Relaxed structures: Rb3TeF

In Rb3TeF, a fraction x of the Rb atoms was replaced by K. Every composition used one cell of 10 atoms with 6 of these sites, and the atoms and the lattice relaxed.

Rb3TeF (Pm-3m), relaxed in r2SCAN+D3(BJ)-ATM (our DFT code):
{"group": "Pm-3m", "cell": {"a": 5.486}, "sites": [["F", "1b", 0.5, 0.5, 0.5], ["Rb", "3c", 0, 0.5, 0.5], ["Te", "1a", 0, 0, 0]]}

Rb3TeF (Pm-3m), relaxed in LDA (CP2K):
{"group": "Pm-3m", "cell": {"a": 5.369}, "sites": [["F", "1b", 0.5, 0.5, 0.5], ["Rb", "3c", 0, 0.5, 0.5], ["Te", "1a", 0, 0, 0]]}

Rb2KTeF (P4/mmm), relaxed in r2SCAN (our DFT code):
{"group": "P4/mmm", "cell": {"a": 5.484, "c": 5.364}, "sites": [["F", "1d", 0.5, 0.5, 0.5], ["K", "1c", 0.5, 0.5, 0], ["Rb", "2e", 0, 0.5, 0.5], ["Te", "1a", 0, 0, 0]]}

Rb3K3Te2F2 (Fmmm), relaxed in PBEsol (our DFT code):
{"group": "Fmmm", "cell": {"a": 10.586, "b": 10.702, "c": 10.818}, "sites": [["F", "8h", 0, 0.2432, 0], ["K", "4a", 0, 0, 0], ["K", "8e", 0.25, 0.25, 0], ["Rb", "4b", 0, 0, 0.5], ["Rb", "8c", 0, 0.25, 0.25], ["Te", "8d", 0.25, 0, 0.25]]}

Rb3K3Te2F2 (Fmmm), relaxed in r2SCAN+D3(BJ)-ATM (our DFT code):
{"group": "Fmmm", "cell": {"a": 10.614, "b": 10.721, "c": 10.831}, "sites": [["F", "8h", 0, 0.2428, 0], ["K", "4a", 0, 0, 0], ["K", "8e", 0.25, 0.25, 0], ["Rb", "4b", 0, 0, 0.5], ["Rb", "8c", 0, 0.25, 0.25], ["Te", "8d", 0.25, 0, 0.25]]}

Rb3K3Te2F2 (Fmmm), relaxed in LDA (CP2K):
{"group": "Fmmm", "cell": {"a": 10.362, "b": 10.49, "c": 10.623}, "sites": [["F", "8h", 0, 0.2428, 0], ["K", "4a", 0, 0, 0], ["K", "8e", 0.25, 0.25, 0], ["Rb", "4b", 0, 0, 0.5], ["Rb", "8c", 0, 0.25, 0.25], ["Te", "8d", 0.25, 0, 0.25]]}

K5RbTe2F2 (I4/mmm), relaxed in PBEsol (our DFT code):
{"group": "I4/mmm", "cell": {"a": 7.42, "c": 10.588}, "sites": [["F", "4e", 0, 0, 0.2565], ["K", "2b", 0, 0, 0.5], ["K", "8f", 0.25, 0.25, 0.25], ["Rb", "2a", 0, 0, 0], ["Te", "4c", 0, 0.5, 0]]}

K3TeF (Pm-3m), relaxed in LDA (CP2K):
{"group": "Pm-3m", "cell": {"a": 5.1}, "sites": [["F", "1b", 0.5, 0.5, 0.5], ["K", "3c", 0, 0.5, 0.5], ["Te", "1a", 0, 0, 0]]}
